Relaxed structures: SnSiO4

Hydrostatic pressure was applied to SnSiO4. The atoms and the lattice relaxed at each pressure.

SnSiO4 (P21/c), at 2.5 GPa, relaxed in PBEsol (Quantum ESPRESSO):
{"group": "P2_1/c", "cell": {"a": 5.249, "b": 4.536, "c": 5.261, "beta": 111.31}, "sites": [["O", "4e", 0.1252, 0.7122, 0.8179], ["O", "4e", 0.325, 0.1549, 0.1148], ["Si", "2a", 0, 0, 0], ["Sn", "2d", 0.5, 0, 0.5]]}

SnSiO4 (P21/c), at 5 GPa, relaxed in PBEsol (Quantum ESPRESSO):
{"group": "P2_1/c", "cell": {"a": 5.226, "b": 4.522, "c": 5.237, "beta": 111.08}, "sites": [["O", "4e", 0.1245, 0.7121, 0.8183], ["O", "4e", 0.3258, 0.1538, 0.1141], ["Si", "2a", 0, 0, 0], ["Sn", "2d", 0.5, 0, 0.5]]}

SnSiO4 (P21/c), at 7.5 GPa, relaxed in PBEsol (Quantum ESPRESSO):
{"group": "P2_1/c", "cell": {"a": 5.203, "b": 4.51, "c": 5.214, "beta": 110.87}, "sites": [["O", "4e", 0.1238, 0.7119, 0.8187], ["O", "4e", 0.3266, 0.1527, 0.1133], ["Si", "2a", 0, 0, 0], ["Sn", "2d", 0.5, 0, 0.5]]}
